Relaxed structures: MgAu2Sn

In MgAu2Sn, one Au atom in 16 was replaced by Li or In. All runs used one cell of 32 atoms, in which the atoms and the lattice relaxed.

MgAu2Sn (P4/mmm), relaxed in r2SCAN:
{"group": "P4/mmm", "cell": {"a": 3.578, "c": 6.082}, "sites": [["Au", "2h", 0.5, 0.5, 0.2313], ["Mg", "1a", 0, 0, 0], ["Sn", "1b", 0, 0, 0.5]]}

MgAu2Sn (P4/mmm), relaxed in PBEsol:
{"group": "P4/mmm", "cell": {"a": 3.54, "c": 6.086}, "sites": [["Au", "2h", 0.5, 0.5, 0.2321], ["Mg", "1a", 0, 0, 0], ["Sn", "1b", 0, 0, 0.5]]}

MgAu2Sn (P4/mmm), relaxed in HSE06:
{"group": "P4/mmm", "cell": {"a": 3.582, "c": 6.092}, "sites": [["Au", "2h", 0.5, 0.5, 0.232], ["Mg", "1a", 0, 0, 0], ["Sn", "1b", 0, 0, 0.5]]}

Li substituting for Au in MgAu2Sn (P4/mmm), 1 in 16, relaxed in r2SCAN:
{"group": "I4mm", "cell": {"a": 10.077, "c": 12.267}, "sites": [["Au", "2a", 0, 0, 0.1413], ["Au", "2a", 0, 0, 0.3753], ["Au", "2a", 0, 0, 0.8399], ["Au", "4b", 0, 0.5, 0.1358], ["Au", "4b", 0, 0.5, 0.3682], ["Au", "8c", 0.2378, 0.2378, 0.6346], ["Au", "8c", 0.2464, 0.2464, 0.8647], ["Li", "2a", 0, 0, 0.6175], ["Mg", "8d", 0, 0.2496, 0.2506], ["Mg", "8d", 0, 0.2562, 0.7532], ["Sn", "8d", 0, 0.244, 0.0037], ["Sn", "8d", 0, 0.2558, 0.4977]]}

Li substituting for Au in MgAu2Sn (P4/mmm), 1 in 16, relaxed in PBEsol:
{"group": "I4mm", "cell": {"a": 9.971, "c": 12.265}, "sites": [["Au", "2a", 0, 0, 0.14], ["Au", "2a", 0, 0, 0.3741], ["Au", "2a", 0, 0, 0.8457], ["Au", "4b", 0, 0.5, 0.135], ["Au", "4b", 0, 0.5, 0.3685], ["Au", "8c", 0.2405, 0.2405, 0.6343], ["Au", "8c", 0.2473, 0.2473, 0.8653], ["Li", "2a", 0, 0, 0.6191], ["Mg", "8d", 0, 0.2498, 0.2503], ["Mg", "8d", 0, 0.2555, 0.7527], ["Sn", "8d", 0, 0.2449, 0.003], ["Sn", "8d", 0, 0.2549, 0.4979]]}

Li substituting for Au in MgAu2Sn (P4/mmm), 1 in 16, relaxed in HSE06:
{"group": "I4mm", "cell": {"a": 10.08, "c": 12.304}, "sites": [["Au", "2a", 0, 0, 0.14], ["Au", "2a", 0, 0, 0.373], ["Au", "2a", 0, 0, 0.8437], ["Au", "4b", 0, 0.5, 0.1357], ["Au", "4b", 0, 0.5, 0.3685], ["Au", "8c", 0.2404, 0.2404, 0.6347], ["Au", "8c", 0.2466, 0.2466, 0.865], ["Li", "2a", 0, 0, 0.6186], ["Mg", "8d", 0, 0.2497, 0.2505], ["Mg", "8d", 0, 0.2554, 0.7525], ["Sn", "8d", 0, 0.2451, 0.0031], ["Sn", "8d", 0, 0.2546, 0.4981]]}

In substituting for Au in MgAu2Sn (P4/mmm), 1 in 16, relaxed in r2SCAN:
{"group": "I4mm", "cell": {"a": 10.322, "c": 11.91}, "sites": [["Au", "2a", 0, 0, 0.139], ["Au", "2a", 0, 0, 0.3712], ["Au", "2a", 0, 0, 0.8478], ["Au", "4b", 0, 0.5, 0.1329], ["Au", "4b", 0, 0.5, 0.3671], ["Au", "8c", 0.2484, 0.2484, 0.6348], ["Au", "8c", 0.2494, 0.2494, 0.369], ["In", "2a", 0, 0, 0.616], ["Mg", "8d", 0, 0.2483, 0.2507], ["Mg", "8d", 0, 0.2618, 0.7525], ["Sn", "8d", 0, 0.2403, 0.0006], ["Sn", "8d", 0, 0.2646, 0.4989]]}

In substituting for Au in MgAu2Sn (P4/mmm), 1 in 16, relaxed in PBEsol:
{"group": "I4mm", "cell": {"a": 10.073, "c": 12.222}, "sites": [["Au", "2a", 0, 0, 0.1411], ["Au", "2a", 0, 0, 0.3715], ["Au", "2a", 0, 0, 0.8509], ["Au", "4b", 0, 0.5, 0.1349], ["Au", "4b", 0, 0.5, 0.3659], ["Au", "8c", 0.2472, 0.2472, 0.6353], ["Au", "8c", 0.2499, 0.2499, 0.8665], ["In", "2a", 0, 0, 0.6192], ["Mg", "8d", 0, 0.2487, 0.2504], ["Mg", "8d", 0, 0.2599, 0.7529], ["Sn", "8d", 0, 0.2423, 0.0012], ["Sn", "8d", 0, 0.2643, 0.4978]]}

In substituting for Au in MgAu2Sn (P4/mmm), 1 in 16, relaxed in HSE06:
{"group": "I4mm", "cell": {"a": 10.302, "c": 11.989}, "sites": [["Au", "2a", 0, 0, 0.1401], ["Au", "2a", 0, 0, 0.3722], ["Au", "2a", 0, 0, 0.8493], ["Au", "4b", 0, 0.5, 0.1334], ["Au", "4b", 0, 0.5, 0.3678], ["Au", "8c", 0.2494, 0.2494, 0.6341], ["Au", "8c", 0.2498, 0.2498, 0.868], ["In", "2a", 0, 0, 0.6176], ["Mg", "8d", 0, 0.2484, 0.2512], ["Mg", "8d", 0, 0.2622, 0.7519], ["Sn", "8d", 0, 0.2411, 0.0004], ["Sn", "8d", 0, 0.2639, 0.4991]]}
